Relaxed structures: La4Ti3O12

One point defect at a time was put into La4Ti3O12: La vacancy (6-fold site); Ti-on-La antisite (9-fold site); H interstitial. The perfect cell has 38 atoms. Its lattice was held, and the atoms relaxed.

A neutral La vacancy (6-fold site) in La4Ti3O12 (R-3), 38-atom cell, spin-polarized, relaxed in PBE:
37
Lattice="-2.7986 4.8473 0 2.7986 4.8473 0 0 -3.2315 -17.5866" pbc="T T T"
Ti 2.785 1.625 -17.577
O -0.316 -1.557 -16.72
O 1.482 0.551 -16.707
O -1.233 1.042 -16.7
La -0.02 3.242 -16.432
Ti -0.031 0.016 -15.298
O -1.49 3.859 -14.555
O 0.164 1.68 -14.532
O 1.248 4.195 -14.525
La -0.075 3.312 -12.712
O -1.151 1.344 -11.829
O -1.221 5.255 -11.841
O 2.167 3.306 -11.724
Ti -0.027 0.161 -11.063
La -0.044 6.458 -10.027
O 1.219 4.228 -9.89
O -1.571 3.644 -9.655
O 0.333 1.45 -9.594
Ti -0.039 3.188 -8.718
O 1.749 2.684 -7.687
O -0.138 4.861 -7.716
La 0.037 -0.025 -7.502
O -1.021 2.192 -7.428
Ti 0.031 6.477 -6.35
O -1.57 5.927 -5.571
O -2.402 3.244 -5.486
O 1.253 5.26 -5.51
La 0.022 3.215 -5.24
La -0.006 -0.015 -3.513
O -1.178 2.088 -3.262
O 1.557 2.76 -3.277
O -0.403 4.807 -3.267
Ti -0.01 6.457 -2.429
La -0.011 3.228 -1.263
O 1.242 5.356 -1.211
O -1.566 5.935 -1.189
O 0.319 8.078 -1.193

A neutral Ti-on-La antisite (9-fold site) in La4Ti3O12 (R-3), 38-atom cell, spin-polarized, relaxed in PBE:
38
Lattice="-2.7986 4.8473 0 2.7986 4.8473 0 0 -3.2315 -17.5866" pbc="T T T"
O -0.357 -1.634 -16.452
O 1.594 0.508 -16.452
O -1.237 1.126 -16.452
La 0 3.232 -16.374
Ti 0 0 -15.153
O 0.397 1.634 -14.323
O -1.582 3.686 -14.323
O 1.185 4.374 -14.323
La 0 6.463 -14.162
La 0 3.232 -12.314
O -1.283 1.248 -11.943
O 2.359 3.112 -11.943
O -1.076 5.334 -11.943
Ti 0 0 -10.922
Ti 0 6.463 -10.737
O 0.72 1.633 -9.921
O -1.744 3.407 -9.921
O 1.024 4.655 -9.921
Ti 0 3.232 -8.756
La 0 0 -7.57
O -1.118 2.126 -7.642
O 1.516 2.816 -7.642
O -0.398 4.752 -7.642
Ti 0 6.463 -6.441
O 1.192 1.14 -5.578
O -2.407 3.245 -5.578
O 1.215 5.31 -5.578
La 0 3.232 -5.345
La 0 0 -3.592
O -1.179 2.081 -3.204
O 1.585 2.786 -3.204
O -0.407 4.827 -3.204
Ti 0 6.463 -2.405
La 0 3.232 -1.225
O 1.223 5.346 -1.05
O -1.579 5.963 -1.05
O 0.356 8.081 -1.05
Ti 0 0 -0.01

A neutral H interstitial in La4Ti3O12 (R-3), 38-atom cell, spin-polarized, relaxed in PBE:
39
Lattice="-2.7986 4.8473 0 2.7986 4.8473 0 0 -3.2315 -17.5866" pbc="T T T"
O -0.305 -1.601 -16.523
O 1.619 0.524 -16.449
O -1.195 1.131 -16.431
La 0.046 3.222 -16.395
Ti 0.026 -0.061 -15.259
O -1.525 3.617 -14.373
O 1.21 4.306 -14.389
O 0.454 1.539 -14.234
La 0.117 6.439 -14.181
H 0.943 0.684 -12.965
La -0.027 3.179 -12.353
O 1.487 0.445 -12.144
O -1.32 1.126 -12
O 2.307 3.175 -11.945
Ti -0.185 -0.053 -11.033
La -0.071 6.49 -9.97
O 0.306 1.668 -9.934
O -1.61 3.806 -9.898
O 1.187 4.384 -9.803
Ti -0.077 3.221 -8.758
O -1.342 2.08 -7.768
O 1.496 2.691 -7.69
O -0.426 4.801 -7.643
La -0.054 -0.012 -7.513
Ti -0.041 6.448 -6.395
O -2.429 3.249 -5.572
O 1.2 5.303 -5.568
O 1.136 1.142 -5.532
La -0.019 3.232 -5.219
La 0.007 -0.005 -3.541
O -1.152 2.083 -3.218
O 1.601 2.774 -3.194
O -0.383 4.8 -3.227
Ti 0.021 6.445 -2.378
La 0.033 3.205 -1.244
O 1.279 5.307 -1.107
O -1.518 5.918 -1.082
O 0.394 8.014 -1.035
Ti -2.763 4.826 -0.022
